Relaxed structures: BaTeSe2

The amount of Bi in BaTeSe2 was varied, by putting it in place of one Se atom in cells of 64, 32 and 16 atoms. In each cell the atoms and the lattice relaxed.

BaTeSe2 (P4mm), relaxed in PBEsol+D3(BJ) (GPAW):
{"group": "P4mm", "cell": {"a": 5.29, "c": 4.133}, "sites": [["Ba", "1a", 0, 0, 0.9974], ["Se", "2c", 0, 0.5, 0.4916], ["Te", "1b", 0.5, 0.5, 0.6642]]}

BaTeSe2 (P4mm), relaxed in mBEEF (VASP):
{"group": "P4mm", "cell": {"a": 5.409, "c": 4.441}, "sites": [["Ba", "1a", 0, 0, 0.0064], ["Se", "2c", 0, 0.5, 0.5009], ["Te", "1b", 0.5, 0.5, 0.6366]]}

Bi substituting for Se in BaTeSe2 (P4mm), 3.12% Bi, relaxed in PBEsol (our DFT code):
{"group": "Fmm2", "cell": {"a": 21.044, "b": 21.88, "c": 17.059}, "sites": [["Ba", "8c", 0, 0.1195, 0.3732], ["Ba", "8c", 0, 0.1214, 0.6231], ["Ba", "8c", 0, 0.1274, 0.8715], ["Ba", "8c", 0, 0.1538, 0.1212], ["Ba", "16e", 0.2485, 0.1218, 0.1249], ["Ba", "16e", 0.2492, 0.1231, 0.8741], ["Bi", "4a", 0, 0, 0.1807], ["Se", "4a", 0, 0, 0.4962], ["Se", "4a", 0, 0, 0.741], ["Se", "4a", 0, 0, 0.9717], ["Se", "8b", 0.25, 0.25, 0.239], ["Se", "8b", 0.25, 0.25, 0.4931], ["Se", "8c", 0, 0.2423, 0.7492], ["Se", "8c", 0, 0.2434, 0.4845], ["Se", "8d", 0.2457, 0, 0.9984], ["Se", "8d", 0.248, 0, 0.2506], ["Se", "16e", 0.1219, 0.1276, 0.2512], ["Se", "16e", 0.123, 0.1259, 0.0007], ["Se", "16e", 0.1262, 0.1241, 0.7483], ["Se", "16e", 0.1264, 0.1233, 0.499], ["Te", "8d", 0.1087, 0, 0.2876], ["Te", "8d", 0.1162, 0, 0.0345], ["Te", "8d", 0.1274, 0, 0.5365], ["Te", "8d", 0.1274, 0, 0.7851], ["Te", "16e", 0.1248, 0.2478, 0.5335], ["Te", "16e", 0.127, 0.2498, 0.7868]]}

Bi substituting for Se in BaTeSe2 (P4mm), 3.12% Bi, relaxed in r2SCAN (our DFT code):
{"group": "Fmm2", "cell": {"a": 21.203, "b": 22.304, "c": 17.52}, "sites": [["Ba", "8c", 0, 0.1187, 0.3766], ["Ba", "8c", 0, 0.1209, 0.6253], ["Ba", "8c", 0, 0.1299, 0.8734], ["Ba", "8c", 0, 0.1551, 0.1235], ["Ba", "16e", 0.2483, 0.121, 0.1261], ["Ba", "16e", 0.2492, 0.1219, 0.8753], ["Bi", "4a", 0, 0, 0.1793], ["Se", "4a", 0, 0, 0.4983], ["Se", "4a", 0, 0, 0.7388], ["Se", "4a", 0, 0, 0.9672], ["Se", "8b", 0.25, 0.25, 0.2361], ["Se", "8b", 0.25, 0.25, 0.4893], ["Se", "8c", 0, 0.2414, 0.7492], ["Se", "8c", 0, 0.2431, 0.4866], ["Se", "8d", 0.2457, 0, 0.9977], ["Se", "8d", 0.2494, 0, 0.7494], ["Se", "16e", 0.1216, 0.1292, 0.2537], ["Se", "16e", 0.1225, 0.1261, 0.0026], ["Se", "16e", 0.1264, 0.1231, 0.7503], ["Se", "16e", 0.1269, 0.123, 0.5014], ["Te", "8d", 0.1053, 0, 0.2847], ["Te", "8d", 0.1152, 0, 0.0294], ["Te", "8d", 0.1272, 0, 0.7831], ["Te", "8d", 0.128, 0, 0.5348], ["Te", "16e", 0.1258, 0.2475, 0.5311], ["Te", "16e", 0.1276, 0.2498, 0.2837]]}

Bi substituting for Se in BaTeSe2 (P4mm), 3.12% Bi, relaxed in mBEEF (VASP):
{"group": "Fmm2", "cell": {"a": 20.904, "b": 22.549, "c": 18.005}, "sites": [["Ba", "8c", 0, 0.1194, 0.3825], ["Ba", "8c", 0, 0.1199, 0.629], ["Ba", "8c", 0, 0.1366, 0.8779], ["Ba", "8c", 0, 0.1572, 0.1281], ["Ba", "16e", 0.2468, 0.1161, 0.1319], ["Ba", "16e", 0.2499, 0.1168, 0.8815], ["Bi", "4a", 0, 0, 0.1596], ["Se", "4a", 0, 0, 0.4962], ["Se", "4a", 0, 0, 0.7365], ["Se", "4a", 0, 0, 0.9523], ["Se", "8b", 0.25, 0.25, 0.2228], ["Se", "8b", 0.25, 0.25, 0.4754], ["Se", "8c", 0, 0.2393, 0.7477], ["Se", "8c", 0, 0.2426, 0.4902], ["Se", "8d", 0.2437, 0, 0.0024], ["Se", "8d", 0.246, 0, 0.2523], ["Se", "16e", 0.1208, 0.1279, 0.2595], ["Se", "16e", 0.1216, 0.1261, 0.0074], ["Se", "16e", 0.1279, 0.1233, 0.5078], ["Se", "16e", 0.128, 0.1231, 0.7566], ["Te", "8d", 0.1039, 0, 0.2694], ["Te", "8d", 0.1102, 0, 0.0231], ["Te", "8d", 0.1269, 0, 0.7811], ["Te", "8d", 0.1281, 0, 0.5317], ["Te", "16e", 0.1287, 0.2483, 0.525], ["Te", "16e", 0.1301, 0.2487, 0.777]]}

Bi substituting for Se in BaTeSe2 (P4mm), 6.25% Bi, relaxed in PBEsol (our DFT code):
32
Lattice="0 9.9726 0 0.0429 0 -11.393 -8.7798 -4.9863 -5.7296" pbc="T T T"
Ba -8.268 0 -16.782
Bi -8.516 4.986 -14.352
Te -6.27 -2.837 -14.344
Se -6.221 0 -14.343
Te -6.27 2.837 -14.344
Ba -8.286 0 -11.92
Ba -3.939 0 -11.93
Se -6.077 -2.506 -11.468
Se -6.077 2.506 -11.468
Se -1.671 2.462 -11.502
Se -1.671 7.511 -11.502
Ba -3.778 4.986 -11.041
Ba -8.202 4.986 -10.788
Se -8.026 0 -8.654
Te -6.615 -2.293 -8.648
Se -3.633 0 -8.637
Te -2.055 2.191 -8.631
Te -6.615 2.293 -8.648
Se -5.704 4.986 -8.645
Se -1.505 4.986 -8.629
Te -2.055 7.781 -8.631
Ba -8.218 4.986 -6.52
Ba -3.796 4.986 -6.234
Se -6.098 -2.506 -5.825
Se -6.098 2.506 -5.825
Se -1.692 2.462 -5.757
Se -1.692 7.511 -5.757
Ba -3.964 0 -5.346
Se -1.873 0 -2.934
Te -1.931 2.812 -2.934
Se -3.496 4.986 -2.94
Te -1.931 7.161 -2.934

Bi substituting for Se in BaTeSe2 (P4mm), 6.25% Bi, relaxed in r2SCAN (our DFT code):
32
Lattice="0 10.1418 0 0.0434 0 -11.5403 -8.9822 -5.0709 -5.804" pbc="T T T"
Ba -8.485 0 -17.014
Te -6.481 -2.863 -14.529
Se -6.421 0 -14.529
Te -6.481 2.863 -14.529
Bi -8.672 5.071 -14.538
Ba -8.504 0 -12.06
Ba -4.05 0 -12.086
Se -1.733 2.501 -11.653
Se -1.733 7.641 -11.653
Se -6.239 -2.549 -11.618
Se -6.239 2.549 -11.618
Ba -3.882 5.071 -11.188
Ba -8.403 5.071 -10.927
Te -6.731 -2.339 -8.76
Se -8.056 0 -8.765
Te -6.731 2.339 -8.76
Se -5.856 5.071 -8.757
Se -3.569 0 -8.748
Te -2.069 2.232 -8.743
Se -1.557 5.071 -8.741
Te -2.069 7.909 -8.743
Ba -8.419 5.071 -6.606
Ba -3.901 5.071 -6.311
Se -6.26 -2.549 -5.898
Se -6.26 2.549 -5.898
Se -1.755 2.501 -5.83
Se -1.755 7.641 -5.83
Ba -4.075 0 -5.414
Se -1.933 0 -2.972
Te -2.008 2.828 -2.972
Se -3.423 5.071 -2.977
Te -2.008 7.314 -2.972

Bi substituting for Se in BaTeSe2 (P4mm), 12.5% Bi, relaxed in PBEsol (our DFT code):
16
Lattice="8.7395 0 0.0329 4.3476 4.8756 5.8959 -4.3919 -4.8756 5.863" pbc="T T T"
Te 2.722 -2.082 2.869
Te 6.859 -2.082 2.885
Bi 0.421 0 2.86
Se 4.792 0 2.877
Te 2.722 2.082 2.869
Te 6.859 2.082 2.885
Se -1.776 -2.438 5.792
Se 2.594 -2.438 5.808
Se 2.594 2.438 5.808
Se 6.964 2.438 5.825
Ba 4.777 0 6.25
Ba 0.407 0 6.441
Se 2.7 0 8.748
Se 6.835 0 8.764
Ba 0.389 0 11.038
Ba 4.758 0 11.262

Bi substituting for Se in BaTeSe2 (P4mm), 12.5% Bi, relaxed in PBEsol+D3(BJ) (GPAW):
16
Lattice="8.5802 0 0.0323 4.2683 4.8364 5.8156 -4.3119 -4.8364 5.7833" pbc="T T T"
Te 2.685 -2.075 2.83
Te 6.727 -2.073 2.845
Bi 0.418 0 2.821
Se 4.712 0 2.838
Te 2.685 2.075 2.83
Te 6.727 2.073 2.845
Se -1.746 -2.418 5.712
Se 2.544 -2.419 5.73
Se 2.544 2.419 5.73
Se 6.834 2.418 5.744
Ba 4.688 0 6.148
Ba 0.397 0 6.359
Se 2.672 0 8.629
Se 6.685 0 8.645
Ba 0.38 0 10.882
Ba 4.669 0 11.126
